Relaxed structures: AgCuO2

One point defect at a time was put into AgCuO2: O vacancy; Ag vacancy; H interstitial. The perfect cell has 32 atoms. Its lattice was held, and the atoms relaxed.

A neutral O vacancy in AgCuO2 (P63/mmc), 32-atom cell, spin-polarized, relaxed in r2SCAN:
{"group": "P3m1", "cell": {"a": 5.923, "c": 12.315}, "sites": [["Ag", "1a", 0, 0, 0.2375], ["Ag", "1c", "2/3", "1/3", 0.745], ["Ag", "3d", 0.1658, 0.3316, 0.7525], ["Ag", "3d", 0.5003, 0.0006, 0.2505], ["Cu", "1b", "1/3", "2/3", 0.0036], ["Cu", "1b", "1/3", "2/3", 0.5005], ["Cu", "3d", 0.3316, 0.1658, 0.499], ["Cu", "3d", 0.336, 0.168, 0.9995], ["O", "1a", 0, 0, 0.416], ["O", "1c", "2/3", "1/3", 0.5792], ["O", "1c", "2/3", "1/3", 0.9093], ["O", "3d", 0.0015, 0.5007, 0.4171], ["O", "3d", 0.1633, 0.3266, 0.9237], ["O", "3d", 0.1665, 0.333, 0.5828], ["O", "3d", 0.5012, 0.0025, 0.0836]]}

A neutral O vacancy in AgCuO2 (P63/mmc), 32-atom cell, spin-polarized, relaxed in PBEsol (doubtful):
{"group": "P3m1", "cell": {"a": 5.924, "c": 12.175}, "sites": [["Ag", "1a", 0, 0, 0.2383], ["Ag", "1c", "2/3", "1/3", 0.7396], ["Ag", "3d", 0.1655, 0.3309, 0.7552], ["Ag", "3d", 0.5005, 0.001, 0.2492], ["Cu", "1b", "1/3", "2/3", 0.0025], ["Cu", "1b", "1/3", "2/3", 0.5012], ["Cu", "3d", 0.33, 0.165, 0.4988], ["Cu", "3d", 0.3381, 0.169, 0.0011], ["O", "1a", 0, 0, 0.4176], ["O", "1c", "2/3", "1/3", 0.5755], ["O", "1c", "2/3", "1/3", 0.8998], ["O", "3d", 0.0024, 0.5012, 0.4161], ["O", "3d", 0.1567, 0.3135, 0.928], ["O", "3d", 0.1667, 0.3333, 0.5851], ["O", "3d", 0.5059, 0.0118, 0.0808]]}

A neutral Ag vacancy in AgCuO2 (P63/mmc), 32-atom cell, spin-polarized, relaxed in r2SCAN:
{"group": "P-6m2", "cell": {"a": 5.923, "c": 12.315}, "sites": [["Ag", "1f", "2/3", "1/3", 0.5], ["Ag", "3j", 0, 0.5, 0], ["Ag", "3k", 0.1667, 0.3333, 0.5], ["Cu", "2h", "1/3", "2/3", 0.2494], ["Cu", "6n", 0.3305, 0.1653, 0.249], ["O", "2g", 0, 0, 0.1691], ["O", "2i", "2/3", "1/3", 0.3324], ["O", "6n", 0.0007, 0.5004, 0.1672], ["O", "6n", 0.1669, 0.3339, 0.3323]]}

A neutral Ag vacancy in AgCuO2 (P63/mmc), 32-atom cell, spin-polarized, relaxed in PBEsol (doubtful):
{"group": "P-6m2", "cell": {"a": 5.924, "c": 12.175}, "sites": [["Ag", "1f", "2/3", "1/3", 0.5], ["Ag", "3j", 0.5001, 0.0002, 0], ["Ag", "3k", 0.1669, 0.3338, 0.5], ["Cu", "2h", "1/3", "2/3", 0.2494], ["Cu", "6n", 0.3306, 0.1653, 0.249], ["O", "2g", 0, 0, 0.1729], ["O", "2i", "2/3", "1/3", 0.3299], ["O", "6n", 0.0018, 0.5009, 0.1664], ["O", "6n", 0.168, 0.3361, 0.3331]]}

A neutral H interstitial in AgCuO2 (P63/mmc), 32-atom cell, spin-polarized, relaxed in PBEsol (doubtful):
33
Lattice="5.9238 0 0 -2.9619 5.1301 0 0 0 12.1755" pbc="T T T"
O 3.066 1.777 0.887
O 0.078 1.75 1.003
O -1.413 4.333 1.003
O 1.562 4.328 1.005
Ag 2.979 1.726 2.882
Ag -0.05 1.738 3.034
Ag -1.487 4.228 3.034
Ag 1.492 4.288 3.047
H 1.681 0.977 4.643
O 2.519 1.461 4.867
O -0.141 1.736 5.1
O -1.534 4.15 5.1
O 1.439 4.257 5.091
Cu 1.401 2.571 6.148
Cu 4.412 2.553 6.104
Cu -0.04 5.067 6.148
Cu 2.888 5.094 6.099
O 4.361 0.941 7.049
O 2.99 3.316 7.049
O 1.4 0.815 7.094
O 0.123 3.497 7.238
Ag 1.486 0.864 9.126
Ag 4.475 0.914 9.099
Ag 3.024 3.427 9.099
Ag 0.101 3.485 9.215
O 4.543 0.9 11.131
O 3.045 3.494 11.131
O 1.559 0.907 11.151
O 0.08 3.472 11.216
Cu -1.39 2.624 12.142
Cu 0.081 0.053 12.163
Cu 3.049 0.053 12.155
Cu 1.565 2.623 12.155
